Computed properties of KNaMnH6 (P42/mmc)

This crystal was derived from K2MnH6 (Fm-3m) by replacing 50% of the K by Na in an ordered pattern, then rearranging the Na and K atoms into a pattern of space group P42/mmc.

How was it computed?
Structure relaxed by PBEsol in the program GPAW. Also run on that structure: the hybrid HSE06+SOC (VASP).

Computing times, on virtual CPUs of a shared Intel Xeon server
Method | k-points | One run
PBEsol (GPAW) | 4×4×3 | 2.2 min on 2 CPUs
r2SCAN (Quantum ESPRESSO) | 4×4×3 | not given
rMGGAC (VASP) | 4×4×3 | not given
DSH (VASP) | 2×2×2 | not given
HSE06+SOC (VASP) | 2×2×2 | not given
HSE06 (VASP) | 2×2×2 | not given
PBEsol+DMFT (w2dynamics) | 6×6×4 | not given
One run is the wall time to compute the 18-atom cell from scratch, at fixed geometry with those k-points, plus any analysis of its bands, orbitals and charges, which differs between methods. One run of DSH (VASP) leaves out the run for its permittivity. DMFT's k-points and times are for primitive cells, which can have fewer atoms, and one run covers its bands and all the iterations of its loop.

The formation energy's elemental references include antiferromagnetic fcc Mn. Bulk KNaMnH6 (P42/mmc order) was computed with parallel spins. At its relaxed geometry under PBEsol, one antiparallel start ends within 15 meV per magnetic atom, so the true order is left open.

Where are the atoms?
The crystal is tetragonal (P42/mmc). Its primitive cell in extended XYZ format, in Å:
18
Lattice="0 3.8522 -3.8522 0 3.8522 3.8522 7.659 0 0" pbc="T T T"
H 1.642 0 0
H 5.471 3.852 0
H 6.017 0 0
H 2.188 3.852 0
H 3.829 5.494 -0.037
H 0 1.642 0.037
H 3.829 2.21 0.037
H 0 6.062 -0.037
H 3.829 3.815 1.642
H 0 3.889 -2.21
H 3.829 3.889 -1.642
H 0 3.815 2.21
Na 1.915 1.926 1.926
Na 5.744 1.926 1.926
K 5.744 1.926 -1.926
K 1.915 1.926 -1.926
Mn 0 0 0
Mn 3.829 3.852 0

What does the calculation predict?
Property | PBEsol | HSE06+SOC
Band gap (eV) | 1.84 | 3.85
Formation energy (eV/atom) | −0.069 | n/a
Spin moment per atom (μB) | 0.33 | 0.33
Volume per atom (Å³) | 12.63 | n/a

In PBEsol the valence edge is mainly H s; the conduction edge is mainly Mn d. Dynamical mean-field theory (PBEsol+DMFT in w2dynamics; U = 6 eV and J = 0.76 eV on Mn d) describes the paramagnet at 600 K. Such results depend on U and J, and a gap is typically 0.6 eV off. The paramagnet is an insulator, whose states are 2% Mn d just below the gap and 96% just above. It has a gap of about 2.4 eV and unscreened d moments of up to 3.3 μB.

What is known of its stability?
At 0 K, PBEsol finds it unstable, with imaginary vibration at the zone centre (down to 190i cm⁻¹). In PBEsol another ordering, of space group P4/nmm, lies 12 meV/atom lower.